Relaxed structures: TeO2

In TeO2, one O atom in 16 was replaced by N, F or P. All runs used one cell of 24 atoms, in which the atoms and the lattice relaxed.

TeO2 (P43212), relaxed in PBE (VASP):
{"group": "P4_32_12", "cell": {"a": 4.976, "c": 7.627}, "sites": [["O", "8b", 0.1459, 0.2548, 0.8095], ["Te", "4a", 0.0322, 0.0322, 0]]}

N substituting for O in TeO2 (P43212), 1 in 16, spin-polarized, relaxed in PBE (VASP):
24
Lattice="-4.9958 5.0108 -0.0032 -4.971 -4.986 0.0179 4.9725 -0.028 7.5883" pbc="T T T"
Te -4.825 -4.81 0.021
O -6.18 1.747 0.447
O -6.204 -3.189 0.45
O -3.699 0.729 1.459
N -3.749 -4.235 1.597
Te -2.343 -2.781 1.896
Te -2.346 2.347 1.889
O -5.751 -1.217 2.341
O -0.775 -1.239 2.322
O -1.672 -3.725 3.417
O -1.743 1.269 3.352
Te -5.127 -0.174 3.819
Te -0.178 -0.152 3.775
O -3.771 -1.804 4.23
O -3.779 3.239 4.236
O -1.312 -0.737 5.23
O -1.279 4.238 5.235
Te -2.637 -2.319 5.695
Te -2.674 2.649 5.679
O 0.741 1.232 6.145
O -4.287 1.274 6.13
O -3.239 -1.218 7.149
O 1.767 -1.275 7.16
Te 0.173 0.128 7.588

F substituting for O in TeO2 (P43212), 1 in 16, spin-polarized, relaxed in PBE (VASP):
24
Lattice="-5.0534 4.9457 -0.0696 -5.0651 -4.9572 -0.1185 5.2003 0.0427 7.8906" pbc="T T T"
Te -4.879 0.142 -0.028
O -6.272 -3.121 0.322
O -6.207 1.741 0.486
O -3.676 0.678 1.356
F -3.422 -4.224 1.903
Te -2.333 2.34 1.892
Te -2.146 -2.56 2.047
O -5.811 -1.234 2.29
O -0.602 -1.155 2.394
O -1.807 1.242 3.359
O -1.437 -3.55 3.526
Te -5.151 -0.21 3.781
Te -0.138 -0.091 3.928
O -3.725 -1.865 4.265
O -3.762 3.323 4.281
O -1.296 -0.705 5.303
O -1.252 4.146 5.29
Te -2.706 2.643 5.719
Te -2.64 -2.329 5.766
O -4.405 1.233 5.977
O 0.845 1.244 6.357
O -3.285 -1.175 7.16
O 1.809 -1.296 7.305
Te -4.846 0.197 7.538

P substituting for O in TeO2 (P43212), 1 in 16, spin-polarized, relaxed in PBE (VASP):
24
Lattice="-5.0079 4.9838 -0.0486 -5.1765 -5.1539 -0.1332 5.2307 0.1502 7.8584" pbc="T T T"
Te -4.893 0.225 -0.019
O -6.299 -3.318 0.384
O -6.073 1.95 0.419
O -3.653 0.697 1.359
P -8.504 0.19 1.536
Te -2.261 -2.549 1.915
Te -2.288 2.323 1.941
O -5.873 -1.376 2.32
O -0.655 -1.174 2.422
O -1.632 -3.633 3.409
O -1.747 1.245 3.422
Te -5.275 -0.299 3.78
Te -0.148 -0.131 3.942
O -3.803 -1.875 4.22
O -3.759 3.289 4.328
O -1.343 -0.788 5.305
O -1.255 4.29 5.309
Te -2.675 -2.373 5.681
Te -2.7 2.687 5.798
O -4.305 1.248 6.095
O 0.909 1.311 6.293
O -3.327 -1.297 7.126
O 1.748 -1.252 7.326
Te 0.099 -4.867 7.586
